Relaxed structures: Ru4Zn2SnGe

In Ru4Zn2SnGe, one Sn atom in 4 was replaced by Mg, Sb or Pb. All runs used one cell of 32 atoms, in which the atoms and the lattice relaxed.

Ru4Zn2SnGe (P4/mmm), relaxed in HSE06:
{"group": "P4/mmm", "cell": {"a": 4.29, "c": 6.102}, "sites": [["Ge", "1c", 0.5, 0.5, 0], ["Ru", "4i", 0, 0.5, 0.237], ["Sn", "1b", 0, 0, 0.5], ["Zn", "1a", 0, 0, 0], ["Zn", "1d", 0.5, 0.5, 0.5]]}

Mg substituting for Sn in Ru4Zn2SnGe (P4/mmm), 1 in 4, relaxed in r2SCAN:
{"group": "I4/mmm", "cell": {"a": 8.569, "c": 12.247}, "sites": [["Ge", "8f", 0.25, 0.25, 0.25], ["Mg", "2a", 0, 0, 0], ["Ru", "16n", 0, 0.2488, 0.3686], ["Ru", "16n", 0, 0.2518, 0.1333], ["Sn", "2b", 0, 0, 0.5], ["Sn", "4c", 0, 0.5, 0], ["Zn", "4d", 0, 0.5, 0.25], ["Zn", "4e", 0, 0, 0.2462], ["Zn", "8h", 0.2444, 0.2444, 0]]}

Mg substituting for Sn in Ru4Zn2SnGe (P4/mmm), 1 in 4, relaxed in PBEsol:
{"group": "I4/mmm", "cell": {"a": 8.533, "c": 12.215}, "sites": [["Ge", "8f", 0.25, 0.25, 0.25], ["Mg", "2a", 0, 0, 0], ["Ru", "16n", 0, 0.2488, 0.3685], ["Ru", "16n", 0, 0.2518, 0.1334], ["Sn", "2b", 0, 0, 0.5], ["Sn", "4c", 0, 0.5, 0], ["Zn", "4d", 0, 0.5, 0.25], ["Zn", "4e", 0, 0, 0.2463], ["Zn", "8h", 0.2444, 0.2444, 0]]}

Mg substituting for Sn in Ru4Zn2SnGe (P4/mmm), 1 in 4, relaxed in HSE06:
{"group": "I4/mmm", "cell": {"a": 8.571, "c": 12.174}, "sites": [["Ge", "8f", 0.25, 0.25, 0.25], ["Mg", "2a", 0, 0, 0], ["Ru", "16n", 0, 0.2487, 0.369], ["Ru", "16n", 0, 0.2523, 0.1335], ["Sn", "2b", 0, 0, 0.5], ["Sn", "4c", 0, 0.5, 0], ["Zn", "4d", 0, 0.5, 0.25], ["Zn", "4e", 0, 0, 0.2464], ["Zn", "8h", 0.2446, 0.2446, 0]]}

Sb substituting for Sn in Ru4Zn2SnGe (P4/mmm), 1 in 4, relaxed in r2SCAN:
{"group": "I4/mmm", "cell": {"a": 8.591, "c": 12.233}, "sites": [["Ge", "8f", 0.25, 0.25, 0.25], ["Ru", "16n", 0, 0.2477, 0.1298], ["Ru", "16n", 0, 0.2506, 0.3676], ["Sb", "2a", 0, 0, 0], ["Sn", "2b", 0, 0, 0.5], ["Sn", "4c", 0, 0.5, 0], ["Zn", "4d", 0, 0.5, 0.25], ["Zn", "4e", 0, 0, 0.2515], ["Zn", "8h", 0.2475, 0.2475, 0.5]]}

Sb substituting for Sn in Ru4Zn2SnGe (P4/mmm), 1 in 4, relaxed in PBEsol:
{"group": "I4/mmm", "cell": {"a": 8.556, "c": 12.199}, "sites": [["Ge", "8f", 0.25, 0.25, 0.25], ["Ru", "16n", 0, 0.2477, 0.1299], ["Ru", "16n", 0, 0.2507, 0.3675], ["Sb", "2a", 0, 0, 0], ["Sn", "2b", 0, 0, 0.5], ["Sn", "4c", 0, 0.5, 0], ["Zn", "4d", 0, 0.5, 0.25], ["Zn", "4e", 0, 0, 0.2514], ["Zn", "8h", 0.2476, 0.2476, 0.5]]}

Sb substituting for Sn in Ru4Zn2SnGe (P4/mmm), 1 in 4, relaxed in HSE06:
{"group": "I4/mmm", "cell": {"a": 8.578, "c": 12.188}, "sites": [["Ge", "8f", 0.25, 0.25, 0.25], ["Ru", "16n", 0, 0.2475, 0.1294], ["Ru", "16n", 0, 0.2506, 0.368], ["Sb", "2a", 0, 0, 0], ["Sn", "2b", 0, 0, 0.5], ["Sn", "4c", 0, 0.5, 0], ["Zn", "4d", 0, 0.5, 0.25], ["Zn", "4e", 0, 0, 0.2514], ["Zn", "8h", 0.2477, 0.2477, 0.5]]}

Pb substituting for Sn in Ru4Zn2SnGe (P4/mmm), 1 in 4, relaxed in r2SCAN:
{"group": "I4/mmm", "cell": {"a": 8.6, "c": 12.307}, "sites": [["Ge", "8f", 0.25, 0.25, 0.25], ["Pb", "2a", 0, 0, 0], ["Ru", "16n", 0, 0.2502, 0.3685], ["Ru", "16n", 0, 0.2517, 0.1337], ["Sn", "2b", 0, 0, 0.5], ["Sn", "4c", 0, 0.5, 0], ["Zn", "4d", 0, 0.5, 0.25], ["Zn", "4e", 0, 0, 0.2512], ["Zn", "8h", 0.2489, 0.2489, 0.5]]}

Pb substituting for Sn in Ru4Zn2SnGe (P4/mmm), 1 in 4, relaxed in PBEsol:
{"group": "I4/mmm", "cell": {"a": 8.563, "c": 12.275}, "sites": [["Ge", "8f", 0.25, 0.25, 0.25], ["Pb", "2a", 0, 0, 0], ["Ru", "16n", 0, 0.2502, 0.3685], ["Ru", "16n", 0, 0.2518, 0.1338], ["Sn", "2b", 0, 0, 0.5], ["Sn", "4c", 0, 0.5, 0], ["Zn", "4d", 0, 0.5, 0.25], ["Zn", "4e", 0, 0, 0.251], ["Zn", "8h", 0.249, 0.249, 0.5]]}

Pb substituting for Sn in Ru4Zn2SnGe (P4/mmm), 1 in 4, relaxed in HSE06:
{"group": "I4/mmm", "cell": {"a": 8.592, "c": 12.248}, "sites": [["Ge", "8f", 0.25, 0.25, 0.25], ["Pb", "2a", 0, 0, 0], ["Ru", "16n", 0, 0.2502, 0.3687], ["Ru", "16n", 0, 0.2516, 0.1331], ["Sn", "2b", 0, 0, 0.5], ["Sn", "4c", 0, 0.5, 0], ["Zn", "4d", 0, 0.5, 0.25], ["Zn", "4e", 0, 0, 0.2511], ["Zn", "8h", 0.2489, 0.2489, 0.5]]}
